Relaxed structures: NSe

Hydrostatic pressure was applied to NSe. The atoms and the lattice relaxed at each pressure.

NSe (C2/c), relaxed in r2SCAN+D3(BJ) (our DFT code):
{"group": "C2/c", "cell": {"a": 9.709, "b": 9.763, "c": 6.364, "beta": 104.17}, "sites": [["N", "4e", 0, 0.0031, 0.25], ["N", "4e", 0, 0.4062, 0.25], ["N", "8f", 0.1981, 0.2025, 0.2265], ["Se", "8f", 0.063, 0.3054, 0.0588], ["Se", "8f", 0.1356, 0.1042, 0.4221]]}

NSe (C2/c), relaxed in rVV10 (our DFT code):
{"group": "C2/c", "cell": {"a": 9.863, "b": 9.876, "c": 6.249, "beta": 100.23}, "sites": [["N", "4e", 0, 0.014, 0.25], ["N", "4e", 0, 0.4211, 0.25], ["N", "8f", 0.201, 0.2148, 0.2307], ["Se", "8f", 0.0777, 0.322, 0.0574], ["Se", "8f", 0.1288, 0.1141, 0.4296]]}

NSe (C2/c), relaxed in LDA (Quantum ESPRESSO):
{"group": "C2/c", "cell": {"a": 9.513, "b": 9.495, "c": 5.94, "beta": 101.24}, "sites": [["N", "4e", 0, 0.0104, 0.25], ["N", "4e", 0, 0.4205, 0.25], ["N", "8f", 0.202, 0.2118, 0.2331], ["Se", "8f", 0.0749, 0.3189, 0.0495], ["Se", "8f", 0.1297, 0.1129, 0.4434]]}

NSe (C2/c), relaxed in HSE06+D3(BJ) (our DFT code):
{"group": "C2/c", "cell": {"a": 9.557, "b": 9.605, "c": 6.243, "beta": 104.95}, "sites": [["N", "4e", 0, 0.0002, 0.25], ["N", "4e", 0, 0.4049, 0.25], ["N", "8f", 0.1989, 0.2003, 0.2281], ["Se", "8f", 0.0595, 0.3016, 0.0553], ["Se", "8f", 0.136, 0.1036, 0.4281]]}

NSe (C2/c), relaxed in rev-vdW-DF2 (CP2K):
{"group": "C2/c", "cell": {"a": 9.833, "b": 9.834, "c": 6.293, "beta": 102.35}, "sites": [["N", "4e", 0, 0.0068, 0.25], ["N", "4e", 0, 0.4167, 0.25], ["N", "8f", 0.2023, 0.2085, 0.2342], ["Se", "8f", 0.0726, 0.3145, 0.0581], ["Se", "8f", 0.131, 0.1098, 0.4339]]}

NSe (C2/c), at 0.5 GPa, relaxed in r2SCAN+D3(BJ) (our DFT code):
{"group": "C2/c", "cell": {"a": 9.58, "b": 9.636, "c": 6.331, "beta": 104.37}, "sites": [["N", "4e", 0, 0.0003, 0.75], ["N", "4e", 0, 0.4077, 0.25], ["N", "8f", 0.2001, 0.2015, 0.2249], ["Se", "8f", 0.0623, 0.3055, 0.0567], ["Se", "8f", 0.1379, 0.1024, 0.4228]]}

NSe (C2/c), at 0.5 GPa, relaxed in rVV10 (our DFT code):
{"group": "C2/c", "cell": {"a": 9.728, "b": 9.752, "c": 6.241, "beta": 101.12}, "sites": [["N", "4e", 0, 0.0086, 0.25], ["N", "4e", 0, 0.4204, 0.25], ["N", "8f", 0.2029, 0.2117, 0.229], ["Se", "8f", 0.0753, 0.3197, 0.0553], ["Se", "8f", 0.1322, 0.1105, 0.4302]]}

NSe (C2/c), at 0.5 GPa, relaxed in HSE06+D3(BJ) (our DFT code):
{"group": "C2/c", "cell": {"a": 9.445, "b": 9.495, "c": 6.211, "beta": 105.02}, "sites": [["N", "4e", 0, 0.0024, 0.75], ["N", "4e", 0, 0.4065, 0.25], ["N", "8f", 0.2006, 0.1997, 0.2264], ["Se", "8f", 0.059, 0.3019, 0.0533], ["Se", "8f", 0.1378, 0.1024, 0.4286]]}

NSe (C2/c), at 0.5 GPa, relaxed in rev-vdW-DF2 (CP2K):
{"group": "C2/c", "cell": {"a": 9.702, "b": 9.698, "c": 6.264, "beta": 102.88}, "sites": [["N", "4e", 0, 0.0021, 0.25], ["N", "4e", 0, 0.4172, 0.25], ["N", "8f", 0.2044, 0.2062, 0.233], ["Se", "8f", 0.0713, 0.3134, 0.0559], ["Se", "8f", 0.1336, 0.107, 0.4355]]}

NSe (C2/c), at 1 GPa, relaxed in r2SCAN+D3(BJ) (our DFT code):
{"group": "C2/c", "cell": {"a": 9.472, "b": 9.533, "c": 6.305, "beta": 104.43}, "sites": [["N", "4e", 0, 0.0031, 0.75], ["N", "4e", 0, 0.409, 0.25], ["N", "8f", 0.2017, 0.2008, 0.2229], ["Se", "8f", 0.0616, 0.3056, 0.0546], ["Se", "8f", 0.1397, 0.1009, 0.4229]]}

NSe (C2/c), at 1 GPa, relaxed in rVV10 (our DFT code):
{"group": "C2/c", "cell": {"a": 9.622, "b": 9.654, "c": 6.231, "beta": 101.7}, "sites": [["N", "4e", 0, 0.0048, 0.25], ["N", "4e", 0, 0.4202, 0.25], ["N", "8f", 0.2045, 0.2096, 0.2278], ["Se", "8f", 0.0737, 0.3182, 0.0537], ["Se", "8f", 0.1346, 0.108, 0.4308]]}

NSe (C2/c), at 1 GPa, relaxed in HSE06+D3(BJ) (our DFT code):
{"group": "C2/c", "cell": {"a": 9.356, "b": 9.408, "c": 6.181, "beta": 105.05}, "sites": [["N", "4e", 0, 0.0045, 0.75], ["N", "4e", 0, 0.4078, 0.25], ["N", "8f", 0.2019, 0.1993, 0.225], ["Se", "8f", 0.0586, 0.3022, 0.0515], ["Se", "8f", 0.1392, 0.1014, 0.4291]]}

NSe (C2/c), at 1 GPa, relaxed in rev-vdW-DF2 (CP2K):
{"group": "C2/c", "cell": {"a": 9.608, "b": 9.615, "c": 6.219, "beta": 102.95}, "sites": [["N", "4e", 0, 0.0005, 0.25], ["N", "4e", 0, 0.4185, 0.25], ["N", "8f", 0.2059, 0.206, 0.2324], ["Se", "8f", 0.0712, 0.3138, 0.0537], ["Se", "8f", 0.1348, 0.1064, 0.4374]]}

NSe (C2/c), at 2 GPa, relaxed in r2SCAN+D3(BJ) (our DFT code):
{"group": "C2/c", "cell": {"a": 9.31, "b": 9.376, "c": 6.262, "beta": 104.62}, "sites": [["N", "4e", 0, 0.0073, 0.75], ["N", "4e", 0, 0.4109, 0.25], ["N", "8f", 0.2041, 0.1998, 0.2205], ["Se", "8f", 0.0604, 0.3057, 0.0516], ["Se", "8f", 0.1426, 0.0988, 0.4235]]}

NSe (C2/c), at 2 GPa, relaxed in rVV10 (our DFT code):
{"group": "C2/c", "cell": {"a": 9.455, "b": 9.499, "c": 6.21, "beta": 102.57}, "sites": [["N", "4e", 0, 0.0013, 0.75], ["N", "4e", 0, 0.4202, 0.25], ["N", "8f", 0.2071, 0.2066, 0.226], ["Se", "8f", 0.0711, 0.3161, 0.0509], ["Se", "8f", 0.1385, 0.1042, 0.4317]]}

NSe (C2/c), at 2 GPa, relaxed in LDA (Quantum ESPRESSO):
{"group": "C2/c", "cell": {"a": 9.189, "b": 9.199, "c": 5.89, "beta": 102.77}, "sites": [["N", "4e", 0, 0.0006, 0.75], ["N", "4e", 0, 0.4214, 0.25], ["N", "8f", 0.2073, 0.2064, 0.2304], ["Se", "8f", 0.0709, 0.3156, 0.044], ["Se", "8f", 0.1368, 0.1064, 0.4474]]}

NSe (C2/c), at 2 GPa, relaxed in HSE06+D3(BJ) (our DFT code):
{"group": "C2/c", "cell": {"a": 9.213, "b": 9.268, "c": 6.136, "beta": 105.14}, "sites": [["N", "4e", 0, 0.008, 0.75], ["N", "4e", 0, 0.4099, 0.25], ["N", "8f", 0.2042, 0.1986, 0.223], ["Se", "8f", 0.0578, 0.3027, 0.0487], ["Se", "8f", 0.1416, 0.0997, 0.4301]]}

NSe (C2/c), at 2 GPa, relaxed in rev-vdW-DF2 (CP2K):
{"group": "C2/c", "cell": {"a": 9.452, "b": 9.475, "c": 6.155, "beta": 103.1}, "sites": [["N", "4e", 0, 0.0026, 0.75], ["N", "4e", 0, 0.4205, 0.25], ["N", "8f", 0.2084, 0.2054, 0.2311], ["Se", "8f", 0.0707, 0.3141, 0.0503], ["Se", "8f", 0.137, 0.105, 0.4401]]}
